Relaxed structures: WMo3S8

In WMo3S8, one Mo atom in 12 (site 2 of 3) was replaced by Sc or Ta. All runs used one cell of 48 atoms, in which the atoms and the lattice relaxed.

WMo3S8 (P1), relaxed in PBE+D3(BJ):
48
Lattice="5.4642 -6.3092 0.0003 -5.4641 -6.3091 0.0003 -0.9115 1.5779 -12.0171" pbc="T T T"
W -0.906 -7.886 -12.013
Mo -3.649 -6.309 -12.013
Mo 1.815 -6.309 -12.013
W -6.37 -4.731 -12.013
W -0.906 -4.731 -12.013
Mo -3.649 -3.154 -12.013
Mo 1.815 -3.154 -12.013
W -0.906 -1.577 -12.013
S -1.822 -9.463 -10.446
S 0.909 -7.886 -10.445
S -1.822 -6.308 -10.446
S -4.555 -4.731 -10.445
S 0.909 -4.731 -10.445
S -1.822 -3.154 -10.446
S 0.909 -1.577 -10.446
S -1.822 0.001 -10.446
S 0 -9.464 -7.567
S -2.732 -7.886 -7.566
S 0 -6.309 -7.567
S -2.732 -4.732 -7.566
S 2.732 -4.732 -7.566
S 0 -3.154 -7.567
S -2.732 -1.577 -7.566
S 0 0 -7.568
Mo -1.821 -9.463 -6.002
Mo 0.91 -7.886 -6.003
Mo -1.822 -6.309 -6.003
Mo 3.643 -6.309 -6.003
Mo -4.554 -4.732 -6.003
Mo 0.91 -4.732 -6.003
Mo -1.822 -3.154 -6.003
Mo 0.91 -1.577 -6.003
S 0 -9.463 -4.441
S -2.733 -7.886 -4.44
S 2.732 -7.886 -4.44
S 0 -6.309 -4.441
S -2.733 -4.731 -4.441
S 2.731 -4.732 -4.441
S 0 -3.154 -4.441
S 0 0 -4.441
S -0.911 -11.041 -1.564
S 1.821 -9.464 -1.565
S -0.911 -7.887 -1.564
S -3.643 -6.309 -1.565
S 1.821 -6.309 -1.565
S -0.911 -4.732 -1.564
S 1.821 -3.155 -1.566
S -0.911 -1.577 -1.565

WMo3S8 (started in P1), relaxed in r2SCAN+D3(BJ)-ATM:
{"group": "Cm", "cell": {"a": 24.995, "b": 3.175, "c": 5.5, "beta": 94.21}, "sites": [["Mo", "2a", 0.2498, 0, 0.75], ["Mo", "2a", 0.2498, 0.5, 0.25], ["Mo", "2a", 0.4999, 0, 0.4988], ["S", "2a", 0.0622, 0.5, 0.8546], ["S", "2a", 0.0623, 0, 0.3535], ["S", "2a", 0.1875, 0.5, 0.5625], ["S", "2a", 0.1875, 0, 0.0626], ["S", "2a", 0.3121, 0.5, 0.6041], ["S", "2a", 0.3121, 0, 0.1041], ["S", "2a", 0.4374, 0.5, 0.3119], ["S", "2a", 0.4375, 0, 0.813], ["W", "2a", 0.4999, 0.5, 0.0011]]}

Sc substituting for Mo (site 2 of 3) in WMo3S8 (P1), 1 in 12, spin-polarized, relaxed in PBE+D3(BJ):
48
Lattice="5.5147 -6.3688 0.0008 -5.5147 -6.3688 0.001 -0.9197 1.5938 -11.8669" pbc="T T T"
W -0.963 -11.069 -11.861
W -0.85 -7.949 -11.861
Mo 1.869 -6.367 -11.862
W -0.85 -4.785 -11.861
Mo 1.8 -3.226 -11.862
Mo -3.714 -3.14 -11.862
W -0.963 -1.665 -11.862
S -1.871 -9.496 -10.31
S 0.953 -7.932 -10.287
S -1.743 -6.367 -10.303
S 0.953 -4.802 -10.288
S -4.666 -4.692 -10.304
S -1.872 -3.238 -10.31
S 0.849 -1.673 -10.304
S -1.804 0.002 -10.321
S -0.001 -9.55 -7.479
S -2.759 -7.959 -7.475
S -0.001 -6.369 -7.476
S -2.758 -4.78 -7.48
S 2.76 -4.773 -7.48
S 0.001 -3.185 -7.481
S -2.756 -1.592 -7.482
S 0.003 -0.001 -7.482
Mo -1.838 -9.55 -5.924
Mo 0.921 -7.96 -5.925
Mo -1.838 -6.368 -5.923
Mo 3.678 -6.367 -5.931
Mo -4.596 -4.775 -5.929
Mo 0.92 -4.776 -5.928
Mo -1.838 -3.186 -5.93
Mo 0.917 -1.592 -5.925
S 0.003 -9.552 -4.375
S -2.759 -7.96 -4.372
S 2.762 -7.96 -4.379
S 0.004 -6.367 -4.375
S -2.76 -4.774 -4.377
S 2.758 -4.777 -4.378
S -0.003 -3.188 -4.376
S -0.002 0.004 -4.378
S 1.874 -9.526 -1.57
S -0.817 -7.961 -1.56
S 1.874 -6.396 -1.571
S -3.749 -6.279 -1.561
S 1.766 -3.274 -1.561
S -0.954 -11.088 -1.547
S -0.954 -4.834 -1.548
S -0.883 -1.592 -1.538
Sc -2.772 -7.961 0

Sc substituting for Mo (site 2 of 3) in WMo3S8 (P1), 1 in 12, spin-polarized, relaxed in r2SCAN+D3(BJ)-ATM:
48
Lattice="5.5528 -6.4129 0.0004 -5.5528 -6.4129 -0.0002 -0.9268 1.6033 -12.3048" pbc="T T T"
W -0.974 -11.137 -12.301
W -0.848 -8.004 -12.301
Mo 1.884 -6.413 -12.301
W -0.848 -4.822 -12.301
Mo 1.806 -3.254 -12.301
Mo -3.747 -3.159 -12.301
W -0.974 -1.689 -12.301
S -1.886 -9.555 -10.763
S -1.742 -6.413 -10.754
S -4.71 -4.717 -10.754
S -1.886 -3.271 -10.763
S 0.843 -1.696 -10.754
S -1.809 0 -10.774
S 0.961 -7.986 -10.736
S 0.961 -4.84 -10.736
S -0.001 -9.617 -7.688
S -2.778 -8.015 -7.686
S 0 -6.413 -7.685
S -2.777 -4.812 -7.689
S 2.778 -4.807 -7.689
S 0 -3.208 -7.689
S -2.776 -1.604 -7.69
S 0.002 -0.001 -7.69
Mo -1.851 -9.618 -6.145
Mo 0.926 -8.016 -6.145
Mo -1.851 -6.413 -6.144
Mo 3.703 -6.412 -6.149
Mo -4.628 -4.809 -6.148
Mo 0.926 -4.81 -6.146
Mo -1.851 -3.208 -6.149
Mo 0.923 -1.604 -6.145
S 0.001 -9.619 -4.605
S -2.778 -8.016 -4.603
S 2.779 -8.016 -4.608
S 0.002 -6.412 -4.604
S -2.778 -4.809 -4.606
S 2.777 -4.81 -4.607
S -0.003 -3.209 -4.605
S -0.002 0.002 -4.606
S 1.889 -9.589 -1.562
S 1.889 -6.443 -1.562
S -0.961 -11.157 -1.535
S -0.811 -8.016 -1.548
S -3.785 -6.316 -1.548
S -0.961 -4.875 -1.535
S 1.768 -3.303 -1.548
S -0.882 -1.603 -1.524
Sc -2.791 -8.016 0

Ta substituting for Mo (site 2 of 3) in WMo3S8 (P1), 1 in 12, relaxed in PBE+D3(BJ):
48
Lattice="5.4895 -6.3381 -0.0012 -5.4894 -6.338 -0.0011 -0.9157 1.5821 -11.8807" pbc="T T T"
W -0.896 -7.929 -11.881
Mo 1.827 -6.34 -11.881
W -0.897 -4.751 -11.88
S -1.833 -9.504 -10.326
S 0.921 -7.923 -10.322
S -1.798 -6.341 -10.31
S 0.921 -4.759 -10.322
S -4.594 -4.731 -10.309
S -1.833 -3.177 -10.325
S 0.895 -1.612 -10.308
S -1.832 -0.003 -10.326
S -0.001 -9.506 -7.491
S -2.745 -7.923 -7.491
S 0.001 -6.339 -7.489
S -2.745 -4.755 -7.491
S 2.745 -4.754 -7.491
S -0.001 -3.172 -7.49
S -2.746 -1.586 -7.49
S 0 -0.001 -7.491
Mo -1.83 -9.508 -5.934
Mo 0.915 -7.924 -5.932
Mo -1.83 -6.339 -5.933
Mo 3.66 -6.339 -5.935
Mo -4.575 -4.755 -5.934
Mo 0.915 -4.755 -5.932
Mo -1.831 -3.171 -5.934
Mo 0.914 -1.586 -5.933
S 0 -9.51 -4.379
S -2.746 -7.924 -4.379
S 2.745 -7.924 -4.379
S 0 -6.339 -4.377
S -2.746 -4.755 -4.379
S 2.745 -4.756 -4.378
S -0.001 -3.171 -4.378
S -0.001 -0.001 -4.379
S -0.918 -11.085 -1.558
S 1.837 -9.504 -1.561
S -0.881 -7.922 -1.573
S -3.679 -6.311 -1.575
S 1.837 -6.34 -1.56
S -0.918 -4.759 -1.556
S 1.81 -3.195 -1.574
S -0.916 -1.584 -1.555
Ta -2.751 -7.922 -0.001
W 5.479 -6.327 0
Mo 2.739 -4.764 0
Mo -2.751 -4.743 0
W -0.01 -3.179 0

Ta substituting for Mo (site 2 of 3) in WMo3S8 (P1), 1 in 12, relaxed in r2SCAN+D3(BJ)-ATM:
48
Lattice="5.5255 -6.3792 0.0008 -5.5255 -6.3792 -0.0004 -0.9231 1.5951 -12.3172" pbc="T T T"
W -0.903 -7.98 -12.315
Ta -3.693 -6.379 -12.315
Mo 1.837 -6.379 -12.315
W -0.903 -4.778 -12.315
W 4.592 -4.773 -12.314
Mo -3.692 -3.179 -12.315
Mo 1.834 -3.2 -12.315
W -0.934 -1.606 -12.315
S -1.844 -9.563 -10.772
S 0.923 -7.971 -10.768
S -1.811 -6.379 -10.759
S -4.628 -4.76 -10.756
S 0.923 -4.787 -10.768
S -1.844 -3.195 -10.772
S 0.897 -1.618 -10.756
S -1.843 0 -10.774
S -0.001 -9.567 -7.698
S -2.764 -7.974 -7.699
S 0 -6.379 -7.698
S -2.764 -4.785 -7.7
S 2.762 -4.784 -7.699
S -0.001 -3.191 -7.699
S -2.764 -1.595 -7.699
S -0.001 0 -7.7
Mo -1.843 -9.568 -6.151
Mo 0.92 -7.974 -6.15
Mo -1.843 -6.379 -6.152
Mo 3.683 -6.379 -6.152
Mo -4.606 -4.784 -6.153
Mo 0.92 -4.784 -6.151
Mo -1.843 -3.19 -6.152
Mo 0.919 -1.595 -6.152
S -0.001 -9.569 -4.605
S -2.764 -7.974 -4.606
S 2.762 -7.974 -4.605
S -0.001 -6.378 -4.604
S -2.764 -4.784 -4.606
S 2.762 -4.785 -4.605
S -0.002 -3.19 -4.605
S -0.002 0.001 -4.606
S -0.886 -7.974 -1.555
S -3.705 -6.355 -1.559
S 1.82 -3.214 -1.558
S -0.921 -11.158 -1.541
S 1.847 -9.566 -1.545
S 1.847 -6.382 -1.545
S -0.921 -4.791 -1.541
S -0.92 -1.595 -1.54
